Relaxed structures: YSe

In YSe, every Se atom was replaced by S or As. Each began in the structure of YSe, and the atoms and the lattice relaxed within its symmetry.

YS (Fm-3m), held on the lattice of YSe, relaxed in PBE (Quantum ESPRESSO):
{"group": "Fm-3m", "cell": {"a": 5.769}, "sites": [["S", "4a", 0, 0, 0], ["Y", "4b", 0, 0, 0.5]]}

YS (Fm-3m), held on the lattice of YSe, relaxed in r2SCAN (our DFT code):
{"group": "Fm-3m", "cell": {"a": 5.761}, "sites": [["S", "4a", 0, 0, 0], ["Y", "4b", 0, 0, 0.5]]}
